Relaxed structures: MnFePdNi

Films of MnFePdNi with (11-20) faces were cut to different thicknesses. Each has the bulk's composition, and bare surfaces. The in-plane lattice was held at the bulk's, and all atoms relaxed.

MnFePdNi (P3m1), spin-polarized, relaxed in r2SCAN (doubtful):
{"group": "P3m1", "cell": {"a": 2.681, "c": 8.429}, "sites": [["Fe", "1c", "2/3", "1/3", 0.2464], ["Mn", "1a", 0, 0, 0.9927], ["Ni", "1c", "2/3", "1/3", 0.7584], ["Pd", "1a", 0, 0, 0.5025]]}

The (11-20) surface of MnFePdNi (P3m1), 3.8 Å film, spin-polarized, relaxed in PBEsol:
12
Lattice="8.1247 0 0 0 4.4407 0 0 0 15.5639" pbc="T T F"
Pd 4.04 2.247 6.35
Mn 0.118 2.053 6.365
Fe 6.123 3.727 6.571
Ni 1.923 3.759 6.623
Pd 4.07 0.036 7.782
Ni 1.974 1.525 7.782
Fe 6.147 1.609 7.782
Mn 8.087 4.341 7.782
Ni 1.923 3.759 8.941
Fe 6.123 3.727 8.993
Mn 0.118 2.053 9.199
Pd 4.04 2.247 9.214

The (11-20) surface of MnFePdNi (P3m1), 3.8 Å film, spin-polarized, relaxed in r2SCAN:
12
Lattice="8.4296 0 0 0 4.6431 0 0 0 15.5639" pbc="T T F"
Mn 0.147 2.201 6.354
Pd 4.195 2.393 6.395
Ni 2.038 3.839 6.641
Fe 6.253 3.865 6.597
Pd 4.195 0.1 7.782
Ni 2.065 1.548 7.782
Fe 6.372 1.641 7.782
Mn 0.036 4.614 7.782
Ni 2.038 3.839 8.923
Fe 6.253 3.865 8.967
Mn 0.147 2.201 9.21
Pd 4.195 2.393 9.169

The (11-20) surface of MnFePdNi (P3m1), 5.1 Å film, spin-polarized, relaxed in PBEsol:
16
Lattice="8.1247 0 0 0 4.4407 0 0 0 16.8458" pbc="T T F"
Mn 0.06 1.575 6.247
Pd 4.231 2.175 6.25
Fe 6.528 3.722 6.797
Ni 1.361 3.822 6.805
Pd 4.005 4.34 7.615
Ni 2.083 1.619 7.654
Fe 6.035 1.502 7.753
Mn 0.072 0.489 8.414
Mn 0.072 2.709 8.432
Fe 6.035 3.722 9.093
Pd 4.005 2.12 9.231
Ni 2.083 3.839 9.192
Fe 6.528 1.502 10.048
Ni 1.361 1.602 10.04
Mn 0.06 3.795 10.599
Pd 4.231 4.396 10.595

The (11-20) surface of MnFePdNi (P3m1), 5.1 Å film, spin-polarized, relaxed in r2SCAN (doubtful):
16
Lattice="8.4296 0 0 0 4.6431 0 0 0 16.8458" pbc="T T F"
Mn 0.178 1.659 6.045
Pd 4.346 2.392 6.336
Fe 6.671 3.869 6.784
Ni 1.548 3.928 6.887
Ni 2.136 1.634 7.594
Fe 6.256 1.574 7.719
Pd 4.133 4.638 7.656
Mn 0.021 0.426 8.377
Mn 0.021 2.747 8.469
Fe 6.256 3.895 9.127
Pd 4.133 2.317 9.19
Ni 2.136 3.955 9.251
Ni 1.548 1.606 9.959
Fe 6.671 1.547 10.062
Pd 4.346 0.071 10.51
Mn 0.178 3.981 10.801

The (11-20) surface of MnFePdNi (P3m1), 6.4 Å film, spin-polarized, relaxed in PBEsol (doubtful):
20
Lattice="8.1247 0 0 0 4.4407 0 0 0 18.1277" pbc="T T F"
Pd 4.092 2.244 6.279
Mn 0.099 2.096 6.517
Ni 1.873 3.674 6.722
Fe 6.241 3.692 6.667
Pd 4.077 0.02 7.638
Ni 1.939 1.447 7.804
Fe 6.13 1.547 7.798
Mn 8.098 0.017 7.883
Pd 4.033 2.237 9.064
Mn 8.097 2.28 9.064
Ni 1.95 3.719 9.064
Fe 6.129 3.739 9.064
Mn 8.098 0.017 10.244
Ni 1.939 1.447 10.324
Fe 6.13 1.547 10.329
Pd 4.077 0.02 10.489
Ni 1.873 3.674 11.406
Fe 6.241 3.692 11.461
Mn 0.099 2.096 11.61
Pd 4.092 2.244 11.849

The (11-20) surface of MnFePdNi (P3m1), 6.4 Å film, spin-polarized, relaxed in r2SCAN (doubtful):
20
Lattice="8.4296 0 0 0 4.6431 0 0 0 18.1277" pbc="T T F"
Mn 0.147 2.249 6.262
Pd 4.192 2.361 6.334
Fe 6.316 3.8 6.561
Ni 2.038 3.768 6.722
Mn 0.028 0.004 7.69
Pd 4.214 0.052 7.653
Fe 6.339 1.629 7.724
Ni 2.037 1.516 7.758
Mn 0.073 2.353 9.064
Pd 4.176 2.363 9.064
Ni 2.04 3.943 9.064
Fe 6.309 3.915 9.064
Mn 0.028 0.004 10.438
Ni 2.037 1.516 10.369
Fe 6.339 1.629 10.404
Pd 4.214 0.052 10.474
Ni 2.038 3.768 11.406
Fe 6.316 3.8 11.567
Pd 4.192 2.361 11.793
Mn 0.147 2.249 11.866

The (11-20) surface of MnFePdNi (P3m1), 7.7 Å film, spin-polarized, relaxed in PBEsol (doubtful):
24
Lattice="8.1247 0 0 0 4.4407 0 0 0 19.4097" pbc="T T F"
Pd 4.084 2.231 6.244
Mn 0.116 2.14 6.565
Ni 1.908 3.687 6.726
Fe 6.191 3.673 6.658
Pd 4.086 0.02 7.643
Mn 8.108 0.01 7.803
Ni 1.946 1.447 7.836
Fe 6.143 1.537 7.776
Pd 4.058 2.246 9.019
Mn 8.078 2.231 9.083
Ni 1.895 3.701 9.104
Fe 6.198 3.721 9.098
Mn 8.078 0.011 10.327
Ni 1.895 1.481 10.306
Fe 6.198 1.501 10.312
Pd 4.058 0.026 10.391
Mn 8.108 2.23 11.607
Ni 1.946 3.667 11.573
Fe 6.143 3.758 11.633
Pd 4.086 2.24 11.767
Ni 1.908 1.467 12.684
Fe 6.191 1.452 12.752
Mn 0.116 4.361 12.845
Pd 4.084 0.011 13.166

The (11-20) surface of MnFePdNi (P3m1), 7.7 Å film, spin-polarized, relaxed in r2SCAN (doubtful):
24
Lattice="8.4296 0 0 0 4.6431 0 0 0 19.4097" pbc="T T F"
Mn 0.105 2.283 6.23
Pd 4.223 2.351 6.247
Fe 6.315 3.83 6.584
Ni 2.066 3.648 6.857
Pd 4.219 0.06 7.635
Mn 0.022 0.03 7.659
Ni 2.042 1.428 7.728
Fe 6.332 1.602 7.669
Mn 0.053 2.379 8.97
Pd 4.19 2.386 8.987
Fe 6.334 3.927 9.088
Ni 2.032 3.932 9.179
Ni 2.032 1.611 10.23
Fe 6.334 1.606 10.322
Mn 0.053 0.058 10.44
Pd 4.19 0.065 10.422
Ni 2.042 3.75 11.682
Fe 6.332 3.924 11.74
Mn 0.022 2.351 11.751
Pd 4.219 2.382 11.775
Ni 2.066 1.327 12.552
Fe 6.315 1.508 12.825
Pd 4.223 0.03 13.163
Mn 0.105 4.605 13.179
